Relaxed structures: LiAgTa2O6

Biaxial strain was applied to LiAgTa2O6 in the (0001) plane. Positive strain is tensile. Indices refer to the conventional cell of the ordered crystal (R3). The atoms and the rest of the lattice relaxed, so that the only stress is the imposed one.

LiAgTa2O6 (R3), -1% biaxial strain in the (0001) plane, relaxed in PBE (Quantum ESPRESSO):
{"group": "R3", "cell": {"a": 5.366, "c": 14.1}, "sites": [["Ag", "3a", 0, 0, 0.2503], ["Li", "3a", 0, 0, 0.7098], ["O", "9b", 0.0004, 0.6083, 0.7588], ["O", "9b", 0.0095, 0.4359, 0.2623], ["Ta", "3a", 0, 0, 0.0032], ["Ta", "3a", 0, 0, 0.497]]}

LiAgTa2O6 (R3), -2% biaxial strain in the (0001) plane, relaxed in PBE (Quantum ESPRESSO):
{"group": "R3", "cell": {"a": 5.312, "c": 14.203}, "sites": [["Ag", "3a", 0, 0, 0.7502], ["Li", "3a", 0, 0, 0.2898], ["O", "9b", 0.0523, 0.7186, 0.5746], ["O", "9b", 0.1019, 0.3428, 0.0712], ["Ta", "3a", 0, 0, 0.5027], ["Ta", "3a", 0, 0, 0.996]]}

LiAgTa2O6 (R3), -3% biaxial strain in the (0001) plane, relaxed in PBE (Quantum ESPRESSO):
{"group": "R3", "cell": {"a": 5.257, "c": 14.314}, "sites": [["Ag", "3a", 0, 0, 0.249], ["Li", "3a", 0, 0, 0.7099], ["O", "9b", 0.0003, 0.6204, 0.7587], ["O", "9b", 0.0096, 0.435, 0.2621], ["Ta", "3a", 0, 0, 0.0048], ["Ta", "3a", 0, 0, 0.4975]]}

LiAgTa2O6 (R3), -3% biaxial strain in the (0001) plane, other dimensions held, relaxed in PBE (Quantum ESPRESSO):
{"group": "R3", "cell": {"a": 5.257, "c": 14.0}, "sites": [["Ag", "3a", 0, 0, 0.2503], ["Li", "3a", 0, 0, 0.7122], ["O", "9b", 0.0009, 0.6251, 0.7582], ["O", "9b", 0.0095, 0.4327, 0.2612], ["Ta", "3a", 0, 0, 0.0052], ["Ta", "3a", 0, 0, 0.4975]]}
